Crystal record: Ba2Mg4GaSn3 (P-4m2)

The starting structure is a calculated one from the Alexandria database (agm004526500).

Method
The geometry is from r2SCAN (VASP, 520 eV cutoff) under symmetry constraints. Values from PBEsol (VASP) and the machine-learned potential PET-OMat-S follow a separate relaxation.

Computing times, on virtual CPUs of a shared Intel Xeon server
Method | k-points | One run
r2SCAN (VASP) | 7×7×3 | not given
r2SCAN (GPAW) | 7×7×3 | 15 min on 8 CPUs
PBEsol (VASP) | 7×7×3 | not given
r2SCAN+rVV10 (VASP) | 7×7×3 | not given
v2-sregTM (VASP) | 7×7×3 | not given
PET-OMat-S | n/a | under 1 s on 1 CPU
One run is the wall time to compute the 10-atom cell from scratch, at fixed geometry with those k-points, plus any analysis of its bands, orbitals and charges, which differs between methods.

The density of states is a broadened average over interpolated bands, and can be 20% or more from the value at the Fermi level itself. The k-mesh alone can make changes of about 3% in the density of states, so its trend here is hardly resolved.

Properties
Method | Formation energy (eV/atom) | Volume per atom (Å³) | Density of states at E_F (states/eV per atom)
r2SCAN | −0.525 | 28.39 | 0.36
PBEsol | −0.486 | 27.61 | 0.38
PET-OMat-S | −0.455 | 29.07 | n/a

It has no band gap in r2SCAN.

Stability
At 0 K, PET-OMat-S finds it unstable, with imaginary vibration at the zone centre (down to 32i cm⁻¹).

Structure
The crystal is tetragonal (P-4m2). Its primitive cell in extended XYZ format, in Å:
10
Lattice="0 4.8257 0 0 0 4.8257 12.193 0 0" pbc="T T T"
Mg 0 0 0
Mg 0 2.413 2.413
Mg 7.67 0 2.413
Mg 4.523 2.413 0
Ga 6.096 2.413 2.413
Sn 6.096 0 0
Sn 10.516 0 2.413
Sn 1.677 2.413 0
Ba 3.09 0 2.413
Ba 9.103 2.413 0